Monoclinic Ba2Cu2PBiO from first principles

Ba2Cu2PBiO was built from Ba2Zn2PAsO (Cm) by replacing As by Sb, then replacing Sb by Bi, then replacing Zn by Cu.

VASP relaxed the cell in r2SCAN, with PBE PAW potentials (O, P, Cu, Ba_sv_GW, Bi_d), a 520 eV cutoff, Gaussian smearing of 0.1 eV. A copy was also relaxed with PBEsol (GPAW) and the machine-learned potential SevenNet-0.

Computing times, on virtual CPUs of a shared Intel Xeon server
Method | k-points | One run
r2SCAN (VASP) | 10×10×6 | not given
r2SCAN (GPAW) | 10×10×6 | 23 min on 8 CPUs
PBEsol (GPAW) | 10×10×6 | 12 min on 8 CPUs
SevenNet-0 | n/a | under 1 s on 1 CPU
One run is the wall time to compute the 7-atom cell from scratch, at fixed geometry with those k-points, plus any analysis of its bands, orbitals and charges, which differs between methods.

An atom moved by 0.8 Å as the cell relaxed, so its bonds may not be those that it was built with. The formation energy's elemental references include orthorhombic P. The density of states is a broadened average over interpolated bands, and can be 20% or more from the value at the Fermi level itself.

Monoclinic, Cm (No. 8), with a = 13.381 Å, b = 3.984 Å, c = 7.539 Å, β = 121.4°
O 2a (0.5814, 0, 0.316)
P 2a (0.7317, 0, 0.015)
Cu 2a (0.2807, 0, 0.156), 2a (0.7322, 0, 0.322)
Bi 2a (0.3814, 0, 0.564)
Ba 2a (0.0004, 0, 0.049), 2a (0.1204, 0, 0.589)

Property | r2SCAN | PBEsol | SevenNet-0
Formation energy (eV/atom) | −1.058 | −0.919 | −0.971
Volume per atom (Å³) | 24.51 | 23.34 | 25.53
Bulk modulus (GPa) | n/a | n/a | 31
Density of states at E_F (states/eV per atom) | 0.59 | 0.55 | n/a

It has no band gap in r2SCAN, and the states at the Fermi level are mainly Cu d and Bi p.

At 0 K, SevenNet-0 finds no imaginary vibration in a supercell of 56 atoms.